Relaxed structures: CoPt2Cu4

Films of CoPt2Cu4 with (010) faces were cut to different thicknesses. Each has the bulk's composition, and bare surfaces. Indices refer to the conventional cell of the ordered crystal (Immm). The in-plane lattice was held at the bulk's, and all atoms relaxed.

The (010) surface of CoPt2Cu4 (Immm), 3.6 Å film, spin-polarized, relaxed in r2SCAN:
14
Lattice="18.2777 0 0 0 2.6974 0 0 0 14.7943" pbc="T T F"
Cu 1.213 1.349 6.131
Cu 17.065 1.349 6.131
Cu 4.123 1.349 6.447
Cu 14.155 1.349 6.447
Pt 6.64 1.349 6.926
Co 9.139 1.349 6.931
Pt 11.637 1.349 6.926
Co 0 0 7.863
Pt 2.498 0 7.868
Pt 15.779 0 7.868
Cu 5.016 0 8.347
Cu 13.262 0 8.347
Cu 7.926 0 8.663
Cu 10.351 0 8.663

The (010) surface of CoPt2Cu4 (Immm), 3.6 Å film, spin-polarized, relaxed in PBEsol:
14
Lattice="18.1681 0 0 0 2.6694 0 0 0 14.7943" pbc="T T F"
Cu 1.216 1.335 6.126
Cu 16.952 1.335 6.126
Cu 4.086 1.335 6.448
Cu 14.083 1.335 6.448
Pt 6.61 1.335 6.91
Pt 11.558 1.335 6.91
Co 9.084 1.335 6.982
Co 0 0 7.813
Pt 2.474 0 7.884
Pt 15.694 0 7.884
Cu 4.999 0 8.347
Cu 13.17 0 8.347
Cu 7.868 0 8.668
Cu 10.3 0 8.668

The (010) surface of CoPt2Cu4 (Immm), 5.4 Å film, spin-polarized, relaxed in r2SCAN:
21
Lattice="18.2777 0 0 0 2.6974 0 0 0 16.5886" pbc="T T F"
Pt 6.642 1.349 6.412
Pt 11.636 1.349 6.412
Co 9.139 1.349 6.524
Cu 1.242 1.349 6.615
Cu 4.073 1.349 6.624
Cu 14.205 1.349 6.624
Cu 17.035 1.349 6.615
Co 0 0 8.294
Pt 2.662 0 8.294
Cu 5.389 0 8.294
Cu 7.89 0 8.294
Cu 10.387 0 8.294
Cu 12.889 0 8.294
Pt 15.615 0 8.294
Cu 1.242 1.349 9.973
Cu 4.073 1.349 9.965
Cu 14.205 1.349 9.965
Cu 17.035 1.349 9.973
Co 9.139 1.349 10.064
Pt 6.642 1.349 10.177
Pt 11.636 1.349 10.177

The (010) surface of CoPt2Cu4 (Immm), 5.4 Å film, spin-polarized, relaxed in PBEsol:
21
Lattice="18.1681 0 0 0 2.6694 0 0 0 16.5886" pbc="T T F"
Pt 6.631 1.335 6.42
Pt 11.537 1.335 6.42
Cu 1.234 1.335 6.627
Cu 4.047 1.335 6.605
Co 9.084 1.335 6.569
Cu 14.121 1.335 6.605
Cu 16.935 1.335 6.627
Co 0 0 8.294
Pt 2.657 0 8.294
Cu 5.353 0 8.294
Cu 7.85 0 8.294
Cu 10.318 0 8.294
Cu 12.815 0 8.294
Pt 15.511 0 8.294
Cu 1.234 1.335 9.962
Cu 4.047 1.335 9.983
Co 9.084 1.335 10.02
Cu 14.121 1.335 9.983
Cu 16.935 1.335 9.962
Pt 6.631 1.335 10.168
Pt 11.537 1.335 10.168

The (010) surface of CoPt2Cu4 (Immm), 7.2 Å film, spin-polarized, relaxed in r2SCAN:
28
Lattice="18.2777 0 0 0 2.6974 0 0 0 18.3828" pbc="T T F"
Cu 1.211 1.349 6.395
Cu 17.066 1.349 6.395
Cu 4.155 1.349 6.556
Pt 6.692 1.349 6.612
Pt 11.586 1.349 6.612
Cu 14.123 1.349 6.556
Co 9.139 1.349 6.697
Co 0 0 8.11
Pt 2.614 0 8.065
Pt 15.663 0 8.065
Cu 5.292 0 8.379
Cu 12.986 0 8.379
Cu 7.894 0 8.489
Cu 10.384 0 8.489
Cu 1.245 1.349 9.894
Cu 17.033 1.349 9.894
Cu 3.847 1.349 10.003
Cu 14.431 1.349 10.003
Pt 6.524 1.349 10.318
Co 9.139 1.349 10.273
Pt 11.753 1.349 10.318
Co 0 0 11.686
Pt 2.447 0 11.771
Cu 4.984 0 11.827
Cu 13.294 0 11.827
Pt 15.831 0 11.771
Cu 7.927 0 11.987
Cu 10.35 0 11.987

The (010) surface of CoPt2Cu4 (Immm), 7.2 Å film, spin-polarized, relaxed in PBEsol:
28
Lattice="18.1681 0 0 0 2.6694 0 0 0 18.3828" pbc="T T F"
Cu 1.21 1.335 6.422
Cu 16.959 1.335 6.422
Cu 4.106 1.335 6.532
Cu 14.062 1.335 6.532
Pt 6.654 1.335 6.611
Pt 11.514 1.335 6.611
Co 9.084 1.335 6.789
Co 0 0 8.13
Pt 2.605 0 8.086
Pt 15.563 0 8.086
Cu 5.254 0 8.362
Cu 12.914 0 8.362
Cu 7.843 0 8.5
Cu 10.325 0 8.5
Cu 1.241 1.335 9.883
Cu 16.927 1.335 9.883
Cu 3.83 1.335 10.021
Cu 14.339 1.335 10.021
Pt 6.479 1.335 10.296
Co 9.084 1.335 10.253
Pt 11.689 1.335 10.296
Co 0 0 11.594
Pt 2.43 0 11.771
Pt 15.738 0 11.771
Cu 4.978 0 11.851
Cu 13.19 0 11.851
Cu 7.875 0 11.961
Cu 10.294 0 11.961

The (010) surface of CoPt2Cu4 (Immm), 9.0 Å film, spin-polarized, relaxed in PBEsol:
35
Lattice="18.1681 0 0 0 2.6694 0 0 0 20.1771" pbc="T T F"
Pt 6.608 1.335 6.458
Pt 11.56 1.335 6.458
Cu 1.207 1.335 6.607
Cu 3.992 1.335 6.57
Co 9.084 1.335 6.569
Cu 14.176 1.335 6.57
Cu 16.961 1.335 6.607
Co 0 0 8.339
Pt 2.605 0 8.272
Cu 5.253 0 8.26
Cu 7.861 0 8.294
Cu 10.307 0 8.294
Cu 12.915 0 8.26
Pt 15.563 0 8.272
Cu 1.249 1.335 10.089
Cu 3.945 1.335 10.089
Pt 6.544 1.335 10.089
Co 9.084 1.335 10.089
Pt 11.624 1.335 10.089
Cu 14.223 1.335 10.089
Cu 16.919 1.335 10.089
Co 0 0 11.838
Pt 2.605 0 11.905
Cu 5.253 0 11.917
Cu 7.861 0 11.884
Cu 10.307 0 11.884
Cu 12.915 0 11.917
Pt 15.563 0 11.905
Cu 1.207 1.335 13.57
Cu 3.992 1.335 13.607
Co 9.084 1.335 13.608
Cu 14.176 1.335 13.607
Cu 16.961 1.335 13.57
Pt 6.608 1.335 13.719
Pt 11.56 1.335 13.719

The (010) surface of CoPt2Cu4 (Immm), 9.0 Å film, spin-polarized, relaxed in r2SCAN (second run):
35
Lattice="18.2772 0 0 0 2.6975 0 0 0 20.1771" pbc="T T F"
Pt 6.645 1.349 6.435
Pt 11.633 1.349 6.435
Co 9.139 1.349 6.477
Cu 1.217 1.349 6.596
Cu 4.047 1.349 6.576
Cu 14.23 1.349 6.576
Cu 17.06 1.349 6.596
Co 0 0 8.338
Pt 2.634 0 8.252
Cu 5.297 0 8.267
Cu 7.909 0 8.26
Cu 10.368 0 8.26
Cu 12.981 0 8.267
Pt 15.643 0 8.252
Cu 1.284 1.349 10.089
Cu 3.976 1.349 10.089
Pt 6.601 1.349 10.089
Co 9.139 1.349 10.089
Pt 11.676 1.349 10.089
Cu 14.301 1.349 10.089
Cu 16.993 1.349 10.089
Co 0 0 11.839
Pt 2.634 0 11.925
Cu 5.297 0 11.911
Cu 7.909 0 11.917
Cu 10.368 0 11.917
Cu 12.981 0 11.911
Pt 15.643 0 11.925
Cu 1.217 1.349 13.581
Cu 4.047 1.349 13.601
Cu 14.23 1.349 13.601
Cu 17.06 1.349 13.581
Pt 6.645 1.349 13.742
Co 9.139 1.349 13.7
Pt 11.633 1.349 13.742
